Relaxed structures from a DFT study of interstitial Mg in AlN (P63mc)

They can include metastable forms and reference structures, such as a clean host or a free molecule. Learned potentials proposed many of the starting structures, and made any amorphous part.

A periodic cell (Al32MgN32, charge +2), relaxed in r2SCAN:
65
Lattice="7.7677 2.6908 -4.9791 -1.5535 8.0724 -4.9791 7.7677 2.6908 4.9791" pbc="T T T"
Mg 6.214 10.762 -9.059
N 4.678 9.884 -8.091
N 7.743 9.881 -8.089
Al 3.11 8.965 -7.456
Al 6.208 8.882 -7.376
N 4.704 6.267 -5.559
N 7.767 6.408 -5.615
N 3.11 8.967 -5.558
N 9.3 8.982 -5.567
N 10.763 11.597 -5.615
N 6.197 8.99 -5.52
Al 7.766 4.699 -5.125
Al 12.244 12.453 -5.127
Al 4.669 4.481 -4.954
Al 3.162 7.164 -4.984
Al 9.337 7.207 -4.977
Al 10.856 9.837 -4.978
Al 6.203 7.206 -4.94
Al 4.643 9.878 -4.934
Al 7.763 9.869 -4.939
N 1.557 4.5 -3.096
N 4.637 4.499 -3.061
N 7.762 4.46 -3.113
N 10.879 4.496 -3.081
N 3.096 7.165 -3.096
N 9.326 7.153 -3.086
N 12.434 7.173 -3.051
N 10.897 9.875 -3.087
N 13.975 9.858 -3.081
N 6.217 7.175 -3.049
N 4.652 9.86 -3.026
N 7.785 9.857 -3.032
Al 3.092 3.595 -2.477
Al 1.552 6.279 -2.488
Al 4.647 6.289 -2.477
Al 7.773 6.278 -2.478
Al 10.889 6.278 -2.479
Al 3.079 8.945 -2.531
Al 9.368 8.943 -2.534
Al 6.22 8.969 -2.477
Al 12.436 8.959 -2.479
Al 6.127 3.638 -2.396
Al 9.395 3.637 -2.397
N 3.097 3.589 -0.582
N 10.908 6.247 -0.579
N 4.655 6.287 -0.582
N 7.772 6.277 -0.579
N 9.44 8.901 -0.644
N 1.51 0.87 -0.543
N 6.198 3.598 -0.539
N 9.295 3.593 -0.54
N 14.032 6.25 -0.539
N 6.217 9.02 -0.544
Al 7.957 9.757 -0.148
Al 3.104 1.799 0.009
Al 4.639 4.497 0.034
Al 7.75 4.495 0.045
Al 10.844 4.479 0.039
Al 9.36 7.134 -0.005
Al 6.209 7.176 0.009
N 10.876 4.484 1.93
N 7.77 4.496 1.952
Al 7.775 6.316 2.448
Al 6.215 3.588 2.505
Al 9.325 3.583 2.503

A periodic cell (Al32MgN32), relaxed in r2SCAN:
65
Lattice="7.7677 2.6908 -4.9791 -1.5535 8.0724 -4.9791 7.7677 2.6908 4.9791" pbc="T T T"
N 4.686 9.858 -8.041
N 7.699 9.882 -8.023
Al 6.213 8.74 -7.634
Mg 6.308 10.782 -6.682
N 4.679 6.301 -5.584
N 7.774 6.272 -5.561
N 3.132 8.939 -5.629
N 6.234 8.987 -5.627
N 9.344 8.988 -5.608
N 10.87 11.659 -5.562
Al 7.735 4.464 -4.979
Al 3.116 7.174 -4.976
Al 6.238 7.172 -4.951
Al 9.339 7.204 -5.006
Al 10.885 9.855 -4.989
Al 12.423 12.559 -4.989
Al -0.005 7.205 -4.935
Al 4.615 9.804 -4.921
Al 7.853 9.817 -4.893
N 9.336 7.379 -3.172
N 7.603 4.338 -3.102
N 1.491 4.509 -3.071
N 4.532 4.536 -3.134
N 6.284 7.139 -3.055
N 12.382 7.125 -3.075
N 3.131 7.163 -3.085
N 13.957 9.718 -3.133
N 4.743 9.828 -3.058
N 10.899 9.886 -3.097
N 7.78 9.891 -3.034
Al 5.974 3.638 -2.615
Al 3.034 3.61 -2.52
Al 9.491 4.149 -2.541
Al 8.012 6.172 -2.472
Al 10.702 6.222 -2.488
Al 1.529 6.326 -2.507
Al 4.683 6.291 -2.501
Al 3.191 8.931 -2.483
Al 6.278 8.926 -2.456
Al 12.39 8.904 -2.502
Al 9.344 9.037 -2.463
Al 10.879 11.652 -2.518
N 1.551 0.913 -0.576
N 6.241 3.547 -0.632
N 3.109 3.585 -0.637
N 9.282 3.555 -0.557
N 4.659 6.248 -0.608
N 7.765 6.299 -0.56
N 10.874 6.316 -0.551
N 13.95 6.269 -0.599
N 9.318 8.998 -0.563
N 6.215 8.959 -0.549
Al 3.155 1.787 -0.074
Al 6.205 7.136 -0.051
Al 4.643 4.458 0.014
Al 10.854 4.512 -0.019
Al 9.311 7.196 0.007
Al 12.403 7.204 -0.048
Al 7.766 4.566 0.077
N 3.385 1.767 1.744
N 7.748 4.466 1.936
N 10.864 4.494 1.894
Al 6.176 3.558 2.49
Al 9.312 3.594 2.508
Al 7.76 6.247 2.508

A periodic cell (Al32MgN32, charge +1, atomic moments summing to 0.4 μB), relaxed in r2SCAN:
65
Lattice="7.7677 2.6908 -4.9791 -1.5535 8.0724 -4.9791 7.7677 2.6908 4.9791" pbc="T T T"
N 4.697 9.876 -8.038
N 7.718 9.951 -8.01
Al 6.227 8.763 -7.642
Mg 6.258 10.776 -6.62
N 4.671 6.302 -5.588
N 7.77 6.276 -5.561
N 3.125 8.945 -5.618
N 6.228 8.988 -5.624
N 9.344 8.972 -5.587
N 10.87 11.661 -5.563
Al 7.746 4.473 -4.992
Al 0.003 7.206 -4.951
Al 3.108 7.175 -4.984
Al 6.226 7.174 -4.965
Al 9.339 7.183 -5.001
Al 10.887 9.856 -4.988
Al 12.423 12.561 -4.988
Al 4.603 9.808 -4.912
Al 7.851 9.81 -4.891
N 7.674 4.39 -3.09
N 1.496 4.516 -3.079
N 4.537 4.547 -3.143
N 6.261 7.148 -3.062
N 12.402 7.135 -3.079
N 3.11 7.185 -3.088
N 9.331 7.253 -3.134
N 13.97 9.737 -3.135
N 4.726 9.841 -3.051
N 10.893 9.869 -3.095
N 7.786 9.865 -3.034
Al 5.998 3.667 -2.641
Al 9.501 3.945 -2.569
Al 0.001 3.561 -2.469
Al 3.04 3.611 -2.521
Al 7.89 6.21 -2.475
Al 10.791 6.233 -2.485
Al 1.536 6.322 -2.494
Al 4.657 6.306 -2.504
Al 6.262 8.936 -2.451
Al 12.403 8.917 -2.502
Al 3.171 8.952 -2.483
Al 9.346 8.983 -2.471
Al 10.881 11.65 -2.514
N 1.556 0.914 -0.577
N 3.115 3.593 -0.639
N 6.238 3.559 -0.636
N 9.288 3.553 -0.571
N 4.66 6.255 -0.613
N 7.769 6.292 -0.578
N 10.867 6.295 -0.573
N 13.955 6.275 -0.584
N 9.316 8.987 -0.57
N 6.219 8.962 -0.541
Al 3.152 1.801 -0.087
Al 6.207 7.138 -0.051
Al 12.395 7.204 -0.055
Al 4.65 4.468 0.002
Al 10.859 4.5 -0.01
Al 9.312 7.193 0
Al 7.77 4.567 0.081
N 3.326 1.809 1.759
N 7.762 4.467 1.936
N 10.869 4.492 1.894
Al 6.193 3.569 2.498
Al 9.325 3.584 2.506

A periodic cell (Al32MgN32, charge +2), relaxed in r2SCAN:
65
Lattice="7.7677 2.6908 -4.9791 -1.5535 8.0724 -4.9791 7.7677 2.6908 4.9791" pbc="T T T"
N 4.664 9.872 -8.079
N 7.787 9.866 -8.038
Al 3.118 9.008 -7.471
Al 6.214 8.989 -7.467
N 4.646 6.28 -5.561
N 3.098 8.976 -5.572
N 6.21 8.983 -5.57
N 10.978 11.623 -5.62
N 9.336 9.001 -5.493
N 7.742 6.289 -5.423
Al 4.647 4.493 -4.963
Al 0.014 7.189 -4.959
Al 3.104 7.183 -4.98
Al 4.647 9.849 -4.979
Al 7.752 9.887 -4.987
Al 10.938 9.859 -4.992
Al 12.482 12.557 -4.989
Al 7.758 4.474 -4.939
Al 6.17 7.203 -4.942
Al 9.314 7.204 -4.937
N 10.9 4.45 -3.058
N 4.664 4.495 -3.063
N 3.102 7.155 -3.082
N 6.19 7.2 -3.059
N 12.468 7.203 -3.053
N 4.681 9.895 -3.085
N 7.733 9.914 -3.105
N 10.917 9.927 -3.113
N 13.987 9.886 -3.05
N 7.764 4.452 -3.049
N 9.328 7.215 -2.905
N 1.558 4.454 -2.82
Al 7.687 6.233 -2.56
Al 10.971 6.228 -2.56
Al 9.332 9.145 -2.616
Al 6.193 3.565 -2.516
Al 9.336 3.581 -2.488
Al 1.559 6.262 -2.456
Al 4.66 6.285 -2.477
Al 3.158 8.942 -2.528
Al 6.22 8.985 -2.477
Al 12.433 9 -2.474
Al -0.066 3.663 -2.313
Al 3.178 3.656 -2.312
Al 9.331 7.319 -0.878
N 9.323 9.097 -0.702
N 1.545 0.918 -0.569
N 6.144 3.545 -0.622
N 9.331 3.639 -0.569
N 7.815 6.247 -0.607
N 10.853 6.245 -0.61
N 4.71 6.265 -0.579
N 13.984 6.287 -0.585
N 6.26 8.965 -0.582
N 3.117 3.595 -0.442
Al 7.644 4.388 -0.116
Al 11.026 4.381 -0.118
Al 3.111 1.775 0.031
Al 4.678 4.503 0.047
Al 6.253 7.182 0.03
Mg 9.334 5.678 0.886
N 7.808 4.563 1.858
N 10.853 4.552 1.858
Al 6.249 3.612 2.497
Al 9.318 3.577 2.537

A periodic cell (Al32MgN32, charge +1, atomic moments summing to 0.4 μB), relaxed in r2SCAN:
65
Lattice="7.7677 2.6908 -4.9791 -1.5535 8.0724 -4.9791 7.7677 2.6908 4.9791" pbc="T T T"
N 4.545 9.877 -8.073
N 7.71 9.822 -7.85
Al 6.049 8.874 -7.661
Al 3.077 8.952 -7.394
N 5.95 8.823 -5.792
Al 7.533 9.718 -5.762
N 9.341 8.981 -5.586
N 4.63 6.248 -5.531
N 7.731 6.293 -5.514
N 3.038 8.949 -5.509
N 10.83 11.624 -5.524
Al 6.175 7.184 -4.951
Al 10.971 9.8 -5.049
Al 12.368 12.558 -4.96
Al 4.64 4.479 -4.932
Al 7.678 4.525 -4.868
Al 3.13 7.17 -4.885
Al 9.284 7.196 -4.924
Al 4.637 9.824 -4.943
Mg 8.809 10.442 -3.974
N 10.774 9.833 -3.075
N 13.932 9.768 -3.099
N 1.529 4.41 -2.99
N 4.623 4.448 -3.038
N 7.7 4.489 -2.998
N 10.895 4.485 -2.999
N 3.138 7.17 -3.012
N 6.211 7.184 -3.041
N 9.306 7.159 -3.006
N 12.403 7.152 -3.046
N 4.665 9.844 -3.033
Al 9.3 3.632 -2.543
Al 1.6 6.225 -2.543
Al 4.68 6.244 -2.472
Al 10.867 6.273 -2.452
Al 12.389 8.934 -2.452
Al 3.087 3.535 -2.434
Al -0.055 3.567 -2.43
Al 6.175 3.56 -2.431
Al 7.746 6.269 -2.427
Al 3.115 8.95 -2.443
Al 6.239 8.977 -2.432
N 7.848 9.903 -2.324
Al 9.365 8.831 -2.183
N 9.343 3.567 -0.603
N 4.697 6.204 -0.589
N 10.862 6.303 -0.558
N 13.951 6.274 -0.557
N 6.207 3.542 -0.536
N 3.082 3.576 -0.537
N 7.779 6.229 -0.534
N 6.134 8.91 -0.456
N 1.501 0.985 -0.328
N 9.366 8.893 -0.325
Al 7.74 9.857 -0.161
Al 10.868 4.558 -0.063
Al 4.657 4.439 0.041
Al 6.217 7.102 0.017
Al 3.102 1.816 0.109
Al 7.773 4.419 0.064
Al 9.303 7.098 0.122
N 10.788 4.385 1.904
N 7.748 4.46 1.977
Al 6.188 3.568 2.527
Al 9.221 3.679 2.794

A periodic cell (Al32MgN32), relaxed in r2SCAN:
65
Lattice="7.7677 2.6908 -4.9791 -1.5535 8.0724 -4.9791 7.7677 2.6908 4.9791" pbc="T T T"
N 4.993 10.07 -8.458
N 7.822 9.892 -8.047
Al 6.212 9.022 -7.486
Mg 1.978 8.371 -6.456
N 7.764 6.301 -5.588
N 6.202 8.987 -5.578
N 10.892 11.702 -5.591
N 4.646 6.31 -5.547
N 9.283 8.986 -5.523
Al 12.514 12.631 -5.296
Al 4.48 9.798 -5.218
Al 10.869 9.898 -5.056
Al 4.689 4.507 -4.981
Al 7.753 4.506 -5.003
Al -0.033 7.185 -4.957
Al 6.209 7.2 -4.996
Al 9.299 7.195 -4.995
Al 7.726 9.893 -4.983
N 2.898 8.885 -4.763
Al 3.159 7.058 -4.709
N 1.548 4.492 -3.071
N 4.677 4.47 -3.084
N 7.771 4.53 -3.098
N 6.213 7.178 -3.105
N 9.305 7.171 -3.102
N 12.376 7.243 -3.082
N 4.697 9.927 -3.059
N 7.787 9.917 -3.089
N 10.832 9.941 -3.119
N 13.966 9.92 -3.088
Al 11.251 11.909 -2.963
N 10.763 4.595 -2.864
N 3.134 7.051 -2.869
Al 3.088 8.978 -2.722
Al 9.306 8.915 -2.619
Al 6.221 8.986 -2.57
Al -0.029 3.634 -2.5
Al 3.127 3.564 -2.485
Al 6.233 3.58 -2.516
Al 7.761 6.297 -2.5
Al 12.393 9.053 -2.479
Al 9.269 3.605 -2.436
Al 4.719 6.237 -2.425
Al 1.539 6.256 -2.417
Al 10.858 6.367 -2.409
N 13.984 6.384 -0.706
N 6.29 8.95 -0.701
N 1.601 0.93 -0.643
N 3.09 3.609 -0.57
N 6.19 3.618 -0.607
N 9.275 3.603 -0.56
N 4.687 6.295 -0.552
N 7.777 6.318 -0.606
N 9.361 9.057 -0.639
N 10.871 6.35 -0.54
Al 10.863 4.511 -0.084
Al 4.65 4.512 0.008
Al 7.724 4.521 -0.036
Al 6.223 7.212 -0.009
Al 9.311 7.221 0.008
Al 2.993 1.945 0.275
N 10.87 4.465 1.848
N 7.709 4.566 1.844
Al 9.209 3.668 2.349
Al 6.176 3.644 2.405

A periodic cell (Al32MgN32, charge +2), relaxed in r2SCAN:
65
Lattice="7.7677 2.6908 -4.9791 -1.5535 8.0724 -4.9791 7.7677 2.6908 4.9791" pbc="T T T"
N 4.764 9.953 -8.179
N 7.785 9.891 -8.047
Al 6.213 9.01 -7.456
N 7.766 6.306 -5.595
N 6.193 9.005 -5.556
N 4.667 6.312 -5.548
N 9.286 8.975 -5.547
N 10.895 11.706 -5.405
N 3.072 8.979 -5.294
Al 10.871 9.792 -5.062
Al 12.57 12.671 -5.113
Al 4.681 4.523 -4.971
Al 7.79 4.534 -4.992
Al 6.223 7.204 -4.985
Al 9.307 7.17 -5.016
Al 7.742 9.895 -4.985
Al -0.007 7.187 -4.943
Al 4.637 9.887 -4.945
Al 3.199 7.175 -4.804
Al 10.99 11.76 -3.395
N 1.553 4.509 -3.085
N 4.665 4.492 -3.079
N 7.773 4.502 -3.093
N 9.313 7.118 -3.122
N 6.224 7.199 -3.088
N 12.388 7.234 -3.078
N 7.802 9.921 -3.068
N 10.819 9.914 -3.105
N 13.952 9.926 -3.078
N 4.678 9.916 -3.005
N 10.866 4.52 -2.936
N 3.122 7.175 -2.935
Al 9.293 8.839 -2.612
Al 3.116 3.599 -2.483
Al 6.217 3.609 -2.497
Al 9.294 3.602 -2.466
Al -0.031 3.654 -2.505
Al 1.541 6.281 -2.457
Al 4.703 6.273 -2.461
Al 7.755 6.279 -2.498
Al 10.876 6.327 -2.453
Al 3.128 8.998 -2.462
Al 6.239 8.985 -2.505
Al 12.411 9.029 -2.468
Mg 9.585 10.952 -1.61
N 1.62 0.931 -0.64
N 3.108 3.617 -0.583
N 6.194 3.595 -0.6
N 9.273 3.611 -0.577
N 4.69 6.291 -0.579
N 7.775 6.329 -0.604
N 10.874 6.351 -0.575
N 14.008 6.362 -0.631
N 6.27 8.985 -0.624
N 9.368 9.062 -0.64
Al 10.772 4.569 -0.084
Al 4.661 4.508 0.004
Al 7.715 4.535 -0.045
Al 6.221 7.21 0.006
Al 9.318 7.236 -0.002
Al 3.124 1.914 0.174
N 7.681 4.576 1.841
N 10.855 4.467 1.87
Al 9.152 3.684 2.365
Al 6.173 3.662 2.47

A periodic cell (Al32MgN32, charge +1, atomic moments summing to 0.4 μB), relaxed in r2SCAN:
65
Lattice="7.7677 2.6908 -4.9791 -1.5535 8.0724 -4.9791 7.7677 2.6908 4.9791" pbc="T T T"
N 4.892 10.016 -8.337
N 7.804 9.891 -8.055
Al 6.206 9.015 -7.487
Mg 2.025 8.391 -6.52
N 7.761 6.307 -5.592
N 6.175 8.997 -5.576
N 4.65 6.307 -5.55
N 9.269 8.975 -5.546
N 10.903 11.711 -5.425
Al 12.564 12.659 -5.225
Al 10.865 9.828 -5.089
Al 4.684 4.511 -4.973
Al 7.778 4.525 -4.998
Al 0.001 7.197 -4.96
Al 6.208 7.199 -4.997
Al 9.297 7.188 -5
Al 4.602 9.865 -4.973
Al 7.727 9.89 -4.99
N 2.996 8.939 -4.878
Al 3.178 7.094 -4.732
Al 11.075 11.814 -3.322
N 10.82 9.891 -3.151
N 1.547 4.504 -3.081
N 4.666 4.476 -3.079
N 7.767 4.519 -3.098
N 6.213 7.186 -3.101
N 9.302 7.155 -3.106
N 12.384 7.231 -3.08
N 7.78 9.909 -3.09
N 13.958 9.917 -3.08
N 4.707 9.931 -3
N 10.797 4.567 -2.869
N 3.128 7.099 -2.875
Al 3.101 8.987 -2.685
Al 9.297 8.899 -2.612
Al -0.027 3.639 -2.505
Al 3.112 3.572 -2.491
Al 6.221 3.584 -2.518
Al 9.266 3.597 -2.452
Al 7.756 6.288 -2.499
Al 6.242 8.975 -2.525
Al 12.392 9.041 -2.483
Al 4.717 6.245 -2.437
Al 1.528 6.264 -2.438
Al 10.86 6.361 -2.425
N 14.001 6.384 -0.665
N 6.3 8.965 -0.659
N 1.629 0.936 -0.643
N 3.092 3.611 -0.575
N 6.186 3.585 -0.608
N 9.258 3.597 -0.578
N 4.698 6.28 -0.566
N 7.773 6.32 -0.605
N 10.868 6.362 -0.559
N 9.378 9.073 -0.642
Al 10.797 4.545 -0.114
Al 4.652 4.501 0.007
Al 7.717 4.524 -0.038
Al 6.222 7.208 0.004
Al 9.31 7.233 0.002
Al 3.038 1.94 0.252
N 10.824 4.479 1.82
N 7.698 4.564 1.846
Al 9.195 3.663 2.358
Al 6.178 3.667 2.451

A periodic cell (Al78MgN78, charge +2), relaxed in r2SCAN:
157
Lattice="10.8748 2.6908 4.9791 6.2141 5.3816 -9.9581 -1.5535 8.0724 9.9581" pbc="T T T"
Mg 6.209 5.385 -9.063
Al 7.843 6.332 -7.386
N 10.838 6.273 -5.568
N 4.653 6.281 -5.537
N 7.757 6.284 -5.537
Al 12.366 7.174 -4.974
Al 4.654 4.485 -4.944
Al 7.762 4.487 -4.941
Al 6.206 7.183 -4.944
Al 9.316 7.186 -4.95
N 4.659 4.489 -3.059
N 7.767 4.485 -3.055
N 6.211 7.177 -3.059
N 9.324 7.17 -3.062
N 12.43 7.177 -3.078
N 15.552 7.189 -3.128
N 7.768 9.846 -3.095
N 10.869 9.867 -3.084
N 13.958 9.883 -3.073
Al 3.105 3.595 -2.48
Al 6.212 3.591 -2.471
Al 4.656 6.284 -2.47
Al 7.766 6.279 -2.47
Al 10.875 6.272 -2.474
Al 13.974 6.276 -2.487
Al 6.215 8.97 -2.48
Al 9.324 8.965 -2.49
Al 12.409 8.974 -2.484
Al 15.446 9.021 -2.407
N 7.885 11.593 -0.65
N 1.502 0.874 -0.556
N 3.091 3.587 -0.579
N 6.209 3.593 -0.576
N 4.654 6.288 -0.575
N 7.763 6.278 -0.576
N 10.883 6.273 -0.574
N 13.996 6.282 -0.595
N 6.211 8.987 -0.581
N 9.337 8.952 -0.594
N 12.435 8.971 -0.59
N 4.659 11.721 -0.554
N 10.9 11.654 -0.597
N 13.995 11.662 -0.585
Al 6.403 12.451 -0.166
Al 3.104 1.798 0.012
Al 1.575 4.542 0.004
Al 4.656 4.491 0.004
Al 7.764 4.486 0.012
Al 10.878 4.486 0.016
Al 3.108 7.195 0.008
Al 6.211 7.181 0.006
Al 9.322 7.17 -0.005
Al 12.439 7.182 -0.006
Al 7.796 9.824 0.001
Al 4.658 9.871 0.017
Al 10.88 9.862 -0.002
Al 13.968 9.879 0.026
Al 9.375 12.553 -0.004
N -0.007 1.775 1.849
N 3.118 1.81 1.904
N 1.549 4.483 1.899
N 4.66 4.492 1.901
N 7.768 4.484 1.918
N 10.873 4.506 1.939
N 3.1 7.173 1.907
N 6.211 7.175 1.903
N 9.302 7.193 1.89
N 12.446 7.195 1.888
N 4.654 9.844 1.911
N 7.754 9.877 1.895
N 10.867 9.867 1.897
N 13.982 9.875 1.914
N 12.42 12.539 1.89
N 6.187 12.575 1.851
N 9.308 12.56 1.893
N 15.537 12.564 1.916
Al 10.874 6.341 2.432
Al 12.377 14.325 2.433
Al 3.115 3.606 2.496
Al 6.207 3.591 2.492
Al 9.317 3.592 2.483
Al 1.546 6.281 2.499
Al 4.659 6.282 2.494
Al 7.763 6.284 2.492
Al 3.093 8.956 2.501
Al 6.217 8.956 2.501
Al 9.313 8.983 2.49
Al 12.425 8.985 2.493
Al 7.765 11.661 2.491
Al 10.863 11.653 2.489
Al 13.979 11.665 2.496
Al 9.322 14.352 2.493
Al 4.657 11.565 2.574
N 10.871 6.425 4.334
N 12.3 14.285 4.334
N -0.004 3.575 4.382
N 3.108 3.586 4.39
N 6.221 3.58 4.395
N 9.364 3.563 4.427
N 1.552 6.277 4.401
N 4.665 6.279 4.39
N 7.777 6.275 4.395
N 3.103 8.976 4.397
N 6.21 8.972 4.398
N 9.297 9 4.388
N 12.429 9.006 4.393
N 10.843 11.649 4.387
N 4.655 11.658 4.424
N 7.74 11.675 4.383
N 13.977 11.688 4.398
Al 10.87 4.708 4.813
Al 13.787 15.14 4.813
Al 1.553 4.476 4.97
Al 4.66 4.489 4.977
Al 7.76 4.489 4.991
Al 3.114 7.178 4.97
Al 6.214 7.176 4.982
Al 9.29 7.23 4.982
Al 1.553 9.869 4.988
Al 4.658 9.851 5.009
Al 7.751 9.884 4.993
Al 10.859 9.87 4.988
Al 12.387 12.515 4.984
Al 9.302 12.555 4.989
N 0.015 7.171 6.913
N 3.127 7.183 6.863
N 6.217 7.185 6.88
N 9.32 7.177 6.878
N 1.549 9.871 6.894
N 4.66 9.869 6.899
N 7.766 9.872 6.894
N 10.87 9.869 6.89
N 9.315 12.555 6.89
N 12.424 12.561 6.88
Al 1.601 6.252 7.408
Al 4.671 6.279 7.463
Al 7.759 6.298 7.477
Al 10.871 6.29 7.469
Al 0.001 8.975 7.459
Al 3.107 8.969 7.47
Al 6.215 8.973 7.483
Al 9.319 8.975 7.484
Al 7.767 11.66 7.494
Al 10.867 11.661 7.482
N 3.088 8.963 9.37
N 6.213 8.972 9.386
N 9.322 8.972 9.39
N 7.77 11.66 9.399
N 10.874 11.66 9.388
Al 4.648 9.87 9.949
Al 6.225 7.169 9.952
Al 9.325 7.177 9.968
Al 7.765 9.865 9.973
Al 10.878 9.866 9.969
N 4.639 9.876 11.845
N 7.751 9.86 11.898
Al 9.322 8.97 12.439

A periodic cell (Al78MgN78), relaxed in r2SCAN:
157
Lattice="10.8748 2.6908 4.9791 6.2141 5.3816 -9.9581 -1.5535 8.0724 9.9581" pbc="T T T"
Al 7.756 6.289 -7.467
N 7.759 6.279 -5.563
N 10.863 6.272 -5.566
N 4.658 6.274 -5.52
Al 4.683 4.465 -4.968
Al 7.764 4.486 -4.973
Al 6.217 7.188 -4.957
Al 9.311 7.175 -4.975
Al 12.414 7.163 -4.983
N 4.691 4.451 -3.067
N 7.774 4.478 -3.071
N 12.412 7.117 -3.088
N 6.218 7.164 -3.056
N 9.321 7.177 -3.071
N 15.536 7.22 -3.05
N 7.774 9.869 -3.075
N 10.883 9.878 -3.072
N 13.945 9.903 -3.094
Al 12.418 8.869 -2.6
Al 3.115 3.596 -2.487
Al 6.236 3.559 -2.479
Al 7.77 6.274 -2.478
Al 10.852 6.254 -2.482
Al 14.004 6.27 -2.503
Al 6.191 8.981 -2.502
Al 9.311 8.97 -2.488
Al 4.718 6.219 -2.395
Al 15.518 9.025 -2.448
Mg 12.854 11.02 -1.453
N 1.562 0.897 -0.595
N 3.123 3.588 -0.588
N 6.225 3.587 -0.578
N 7.779 6.278 -0.575
N 10.879 6.287 -0.587
N 13.99 6.29 -0.6
N 6.218 8.964 -0.591
N 9.326 8.974 -0.583
N 12.461 9.025 -0.642
N 4.659 11.675 -0.584
N 7.774 11.666 -0.608
N 10.93 11.669 -0.64
N 4.696 6.258 -0.519
Al 3.108 1.794 0.002
Al 1.563 4.467 0.026
Al 4.67 4.473 0.029
Al 7.775 4.484 0.011
Al 10.881 4.47 -0.02
Al 3.107 7.188 -0.037
Al 6.23 7.184 0.021
Al 9.323 7.176 0.003
Al 12.44 7.184 -0.03
Al 4.64 9.861 -0.045
Al 7.75 9.875 -0.021
Al 10.858 9.861 0.026
Al 6.212 12.561 -0.004
Al 9.319 12.554 -0.013
N 13.767 11.538 0.238
Al 14.039 9.716 0.291
Al 12.324 12.683 0.293
N -0.009 1.814 1.892
N 3.108 1.79 1.904
N 6.2 1.819 1.921
N 1.61 4.476 1.915
N 4.672 4.484 1.922
N 7.774 4.492 1.917
N 10.878 4.47 1.867
N 3.114 7.186 1.886
N 6.228 7.184 1.922
N 9.335 7.187 1.909
N 12.44 7.183 1.859
N 4.658 9.882 1.877
N 7.754 9.887 1.869
N 10.901 9.886 1.898
N 9.309 12.549 1.887
N 6.208 12.57 1.897
N 15.566 12.579 1.896
N 14.005 9.708 2.122
N 12.301 12.652 2.121
Al 13.962 11.648 2.306
Al 10.912 6.255 2.423
Al 9.314 9.012 2.434
Al 3.126 3.58 2.508
Al 6.213 3.602 2.502
Al 9.335 3.589 2.489
Al 1.562 6.282 2.473
Al 4.655 6.287 2.471
Al 7.776 6.285 2.49
Al 3.112 8.979 2.466
Al 6.207 8.989 2.472
Al 4.658 11.67 2.485
Al 7.751 11.67 2.486
Al 9.317 14.346 2.492
Al 12.402 8.928 2.573
Al 10.824 11.662 2.58
Al 12.414 14.423 2.582
N 10.949 6.244 4.287
N 9.319 9.045 4.294
N 13.976 11.658 4.338
N -0.005 3.58 4.388
N 3.103 3.586 4.407
N 6.208 3.591 4.405
N 9.328 3.603 4.387
N 1.544 6.276 4.378
N 4.649 6.283 4.383
N 7.805 6.301 4.411
N 12.396 8.95 4.446
N 3.111 8.985 4.375
N 6.217 8.971 4.374
N 4.67 11.65 4.39
N 7.756 11.667 4.387
N 10.848 11.659 4.45
N 12.437 14.396 4.453
Al 9.444 7.243 4.741
Al 3.079 7.193 4.936
Al 6.206 7.182 4.945
Al 12.443 12.558 4.942
Al 1.528 4.487 4.981
Al 4.649 4.491 4.964
Al 7.772 4.482 4.96
Al 10.886 4.493 4.966
Al 1.555 9.873 4.973
Al 4.671 9.858 4.984
Al 7.769 9.868 4.963
Al 10.858 9.868 5.021
Al 9.303 12.555 5.005
Al 13.999 15.274 5.008
N 9.664 7.369 6.539
N 3.043 7.21 6.842
N 6.218 7.12 6.853
N -0.015 7.189 6.873
N 4.687 9.834 6.893
N 7.769 9.842 6.867
N 1.553 9.881 6.874
N 10.893 9.905 6.904
N 9.307 12.548 6.898
N 12.442 12.568 6.862
Al 8.172 6.512 7.067
Al 4.554 6.33 7.351
Al 1.513 6.282 7.452
Al 10.908 6.303 7.47
Al 6.245 8.916 7.503
Al 0.003 8.97 7.46
Al 3.1 8.992 7.468
Al 9.352 8.98 7.47
Al 7.763 11.635 7.473
Al 10.893 11.679 7.465
N 3.116 8.967 9.371
N 6.206 8.966 9.411
N 9.31 8.972 9.365
N 7.763 11.654 9.37
N 10.885 11.665 9.364
Al 9.154 7.084 9.782
Al 4.656 9.884 9.978
Al 7.777 9.862 9.976
Al 10.859 9.855 9.952
N 7.755 9.872 11.873
Al 9.316 8.951 12.438
